Crystal record: Zr2HfPbSi2O12 (C2)

Zr2HfPbSi2O12 was modelled from SnGeSiO6 (P2; itself made from SiO2 by substitution) by replacing Sn by Zr, then replacing Ge by Hf, then replacing 50% of the Hf by Pb in an ordered pattern.

The geometry is from PBEsol (VASP, 520 eV cutoff) under symmetry constraints. Single-point runs followed with the hybrid HSE06 (VASP). Values from the machine-learned potential SevenNet-0 follow a separate relaxation.

Computing times, on virtual CPUs of a shared server
Method | k-points | One run
PBEsol (VASP) | 4×3×3 | 6 min on 2 CPUs
r2SCAN+rVV10 (VASP) | 4×3×3 | 5.5 min on 8 CPUs
HSE06 (VASP) | 2×2×2 | 5.8 min on 8 CPUs
SevenNet-0 | n/a | under 1 s on 1 CPU
One run is the wall time to compute the 18-atom cell from scratch, at fixed geometry with those k-points, plus any analysis of its bands, orbitals and charges, which differs between methods.

A machine-learned potential finds that this structure, once disturbed, distorts and gains at least 16 meV per atom. Spin-orbit coupling is left out of the properties listed below, though the crystal holds Pb.

data_Zr2HfPbSi2O12
_symmetry_space_group_name_H-M 'C2'
_symmetry_Int_Tables_number 5
_cell_length_a 11.288
_cell_length_b 12.819
_cell_length_c 5.967
_cell_angle_alpha 90
_cell_angle_beta 120.46
_cell_angle_gamma 90
loop_
_atom_site_label
_atom_site_fract_x
_atom_site_fract_y
_atom_site_fract_z
O1 0.1464 0.0021 0.2674
O2 0.151 0.5207 0.2398
O3 0.0483 0.3408 0.7941
O4 0.4375 0.3265 0.1805
O5 0.3297 0.1436 0.3739
O6 0.1535 0.1658 0.5509
Si1 0.2461 0.0839 0.4947
Pb1 0 0.7349 0.5
Hf1 0 0.251 0.5
Zr1 0 0.4304 0
Zr2 0 0.9168 0

Method | Band gap (eV) | Formation energy (eV/atom) | Volume per atom (Å³) | Harmonic-mean electron mass (m_e)
PBEsol | 2.40 | −2.651 | 20.67 | 2.737
HSE06 | 4.10 | n/a | n/a | n/a
SevenNet-0 | n/a | −2.610 | 21.34 | n/a

In PBEsol the gap is direct in this ordered cell; the valence edge is mainly O p; the conduction edge is mainly O p and Pb s.

At 0 K, SevenNet-0 finds it unstable, with imaginary vibration at the zone centre (down to 37i cm⁻¹).